Monoclinic VMo2NbO8 from first principles

The starting structure is that of VO2 (P4_2/mnm), with 1/2 of the V replaced by Mo and 1/4 of the V replaced by Nb in one ordered arrangement.

We optimised the atoms and lattice with plane-wave r2SCAN in VASP, keeping the symmetry. For comparison we relaxed it with the machine-learned potential PET-MAD-S 1.6.

Computing times, on virtual CPUs of a shared Intel Xeon server
Method | k-points | One run
r2SCAN (VASP) | 7×12×4 | not given
r2SCAN (GPAW) | 7×12×4 | 8.8 min on 8 CPUs
revTPSS (VASP) | 7×12×4 | not given
PET-MAD-S 1.6 | n/a | under 1 s on 1 CPU
One run is the wall time to compute the 12-atom cell from scratch, at fixed geometry with those k-points, plus any analysis of its bands, orbitals and charges, which differs between methods.

The density of states is a broadened average over interpolated bands, and can be 20% or more from the value at the Fermi level itself.

data_VMo2NbO8
_symmetry_space_group_name_H-M 'P2/m'
_symmetry_Int_Tables_number 10
_cell_length_a 4.825
_cell_length_b 2.798
_cell_length_c 9.646
_cell_angle_alpha 90
_cell_angle_beta 90.63
_cell_angle_gamma 90
loop_
_atom_site_label
_atom_site_fract_x
_atom_site_fract_y
_atom_site_fract_z
O1 0.7175 0 0.1384
O2 0.2898 0 0.3526
O3 0.2015 0.5 0.1001
O4 0.2181 0.5 0.61
V1 0 0 0
Nb1 0 0 0.5
Mo1 0.4939 0.5 0.238

Property | Method and value
Formation energy (eV/atom) | r2SCAN gives −2.369
Volume per atom (Å³) | r2SCAN gives 10.85, PET-MAD-S 1.6 gives 10.82
Bulk modulus (GPa) | PET-MAD-S 1.6 gives 234
Density of states within 0.4 eV of E_F (states/eV per atom) | r2SCAN gives 0.57

It has no band gap in r2SCAN, and the states at the Fermi level are mainly Mo d and V d.

At 0 K, PET-MAD-S 1.6 finds it unstable, with imaginary vibration in a supercell of 48 atoms (down to 448i cm⁻¹).